Pb5MgS5Se (P3m1)

This crystal was built from Pb5SnS5Se (P3m1; itself made from PbS by substitution) by replacing Sn by Mg.

The geometry is from HSE06 (our DFT code, 420 eV cutoff) under symmetry constraints. Values from r2SCAN (our DFT code) and the machine-learned potential PET-OMAD-S follow a separate relaxation.

Computing times, on virtual CPUs of a shared AMD EPYC server
Method | k-points | One run
HSE06 (our DFT code) | 4×4×1 | 68 s on 1 CPU
r2SCAN (our DFT code) | 7×7×1 | 40 s on 1 CPU
TASK (VASP) | 7×7×1 | not given
HISS (our DFT code) | 4×4×1 | 81 s on 1 CPU
PET-OMAD-S | n/a | under 1 s on 1 CPU
One run is the wall time to compute the 12-atom cell from scratch, at fixed geometry with those k-points, plus any analysis of its bands, orbitals and charges, which differs between methods. Semilocal runs correct the energies, forces and stresses of HSE06 (our DFT code) and HISS (our DFT code) for a coarse k-mesh, and a single run's time leaves them out.

Spin-orbit coupling is left out of the properties listed below, though the crystal holds Pb. The formation energy's elemental references include the S8 molecule. The HSE06 k-mesh is coarse, which can put its gap about 0.05 eV off.

Property | HSE06 | r2SCAN | PET-OMAD-S
Band gap (eV) | 0.80 | 0.63 | n/a
Formation energy (eV/atom) | −0.699 | −0.809 | −0.666
Volume per atom (Å³) | 25.53 | 25.62 | 24.76
Bulk modulus (GPa) | n/a | n/a | 55
Harmonic-mean electron mass (m_e) | n/a | 0.267 | n/a
Harmonic-mean hole mass (m_e) | n/a | 0.18 | n/a

In HSE06 the gap is indirect. TASK in the program VASP disagrees on the band gap, giving 1.39 eV. PBEsol in our DFT code disagrees on the band gap, giving 0.19 eV.

At 0 K, HSE06 finds no imaginary vibration at the zone centre.

The crystal is trigonal (P3m1). Its primitive cell in extended XYZ format, in Å:
12
Lattice="2.0748 -3.5937 0 2.0748 3.5937 0 0 0 20.5446" pbc="T T T"
S 0 0 5.055
S 2.075 1.198 8.559
S 2.075 -1.198 12.064
S 0 0 15.57
S 2.075 1.198 19.129
Se 2.075 -1.198 1.387
Mg 0 0 20.421
Pb 2.075 1.198 3.269
Pb 2.075 -1.198 6.765
Pb 0 0 10.269
Pb 2.075 1.198 13.774
Pb 2.075 -1.198 17.278

Mg has 3 S at 2.72 and 3 Se at 2.83 Å.